Relaxed structures: Nb5Ru3

One point defect at a time was put into Nb5Ru3: Ru vacancy (site 1 of 2); Nb-on-Ru antisite (site 1 of 2); Nb-on-Ru antisite (site 2 of 2). The perfect cell has 32 atoms. Its lattice was held, and the atoms relaxed.

A neutral Ru vacancy (site 1 of 2) in Nb5Ru3 (P4/mmm), 32-atom cell, relaxed in r2SCAN:
{"group": "I4/mmm", "cell": {"a": 6.364, "c": 25.84}, "sites": [["Nb", "4d", 0, 0.5, 0.25], ["Nb", "4e", 0, 0, 0.1301], ["Nb", "4e", 0, 0, 0.2545], ["Nb", "4e", 0, 0, 0.3744], ["Nb", "8g", 0, 0.5, 0.1272], ["Nb", "16m", 0.2444, 0.2444, 0.0598], ["Ru", "2b", 0, 0, 0.5], ["Ru", "4c", 0, 0.5, 0], ["Ru", "16m", 0.2443, 0.2443, 0.1885]]}

A neutral Ru vacancy (site 1 of 2) in Nb5Ru3 (P4/mmm), 32-atom cell, relaxed in PBEsol:
{"group": "I4/mmm", "cell": {"a": 6.33, "c": 25.567}, "sites": [["Nb", "4d", 0, 0.5, 0.25], ["Nb", "4e", 0, 0, 0.1309], ["Nb", "4e", 0, 0, 0.2509], ["Nb", "4e", 0, 0, 0.3747], ["Nb", "8g", 0, 0.5, 0.1268], ["Nb", "16m", 0.2446, 0.2446, 0.0597], ["Ru", "2b", 0, 0, 0.5], ["Ru", "4c", 0, 0.5, 0], ["Ru", "16m", 0.2482, 0.2482, 0.3124]]}

A neutral Nb-on-Ru antisite (site 1 of 2) in Nb5Ru3 (P4/mmm), 32-atom cell, relaxed in r2SCAN:
{"group": "I4/mmm", "cell": {"a": 6.364, "c": 25.84}, "sites": [["Nb", "2a", 0, 0, 0], ["Nb", "4d", 0, 0.5, 0.25], ["Nb", "4e", 0, 0, 0.1288], ["Nb", "4e", 0, 0, 0.2497], ["Nb", "4e", 0, 0, 0.3732], ["Nb", "8g", 0, 0.5, 0.1283], ["Nb", "16m", 0.249, 0.249, 0.4383], ["Ru", "2b", 0, 0, 0.5], ["Ru", "4c", 0, 0.5, 0], ["Ru", "16m", 0.248, 0.248, 0.3114]]}

A neutral Nb-on-Ru antisite (site 1 of 2) in Nb5Ru3 (P4/mmm), 32-atom cell, relaxed in PBEsol:
{"group": "I4/mmm", "cell": {"a": 6.33, "c": 25.567}, "sites": [["Nb", "2a", 0, 0, 0], ["Nb", "4d", 0, 0.5, 0.25], ["Nb", "4e", 0, 0, 0.13], ["Nb", "4e", 0, 0, 0.2461], ["Nb", "4e", 0, 0, 0.3738], ["Nb", "8g", 0, 0.5, 0.1286], ["Nb", "16m", 0.2491, 0.2491, 0.4382], ["Ru", "2b", 0, 0, 0.5], ["Ru", "4c", 0, 0.5, 0], ["Ru", "16m", 0.2405, 0.2405, 0.3115]]}

A neutral Nb-on-Ru antisite (site 2 of 2) in Nb5Ru3 (P4/mmm), 32-atom cell, relaxed in r2SCAN:
{"group": "I4mm", "cell": {"a": 6.364, "c": 25.84}, "sites": [["Nb", "2a", 0, 0, 0.0603], ["Nb", "2a", 0, 0, 0.3114], ["Nb", "2a", 0, 0, 0.4397], ["Nb", "2a", 0, 0, 0.5616], ["Nb", "2a", 0, 0, 0.9379], ["Nb", "4b", 0, 0.5, 0.0614], ["Nb", "4b", 0, 0.5, 0.4393], ["Nb", "8c", 0.2495, 0.2495, 0.8727], ["Nb", "8c", 0.2499, 0.2499, 0.1275], ["Nb", "8c", 0.25, 0.25, 0.2498], ["Ru", "2a", 0, 0, 0.1872], ["Ru", "2a", 0, 0, 0.6888], ["Ru", "2a", 0, 0, 0.8114], ["Ru", "4b", 0, 0.5, 0.1882], ["Ru", "4b", 0, 0.5, 0.3118], ["Ru", "8c", 0.2499, 0.2499, 0.0001]]}

A neutral Nb-on-Ru antisite (site 2 of 2) in Nb5Ru3 (P4/mmm), 32-atom cell, relaxed in PBEsol:
{"group": "I4mm", "cell": {"a": 6.33, "c": 25.567}, "sites": [["Nb", "2a", 0, 0, 0.0603], ["Nb", "2a", 0, 0, 0.3116], ["Nb", "2a", 0, 0, 0.4398], ["Nb", "2a", 0, 0, 0.5618], ["Nb", "2a", 0, 0, 0.9378], ["Nb", "4b", 0, 0.5, 0.0614], ["Nb", "4b", 0, 0.5, 0.4392], ["Nb", "8c", 0.2497, 0.2497, 0.8728], ["Nb", "8c", 0.2497, 0.2497, 0.7497], ["Nb", "8c", 0.2498, 0.2498, 0.1275], ["Ru", "2a", 0, 0, 0.187], ["Ru", "2a", 0, 0, 0.6886], ["Ru", "2a", 0, 0, 0.8118], ["Ru", "4b", 0, 0.5, 0.1877], ["Ru", "4b", 0, 0.5, 0.3122], ["Ru", "8c", 0.2499, 0.2499, 0.0001]]}
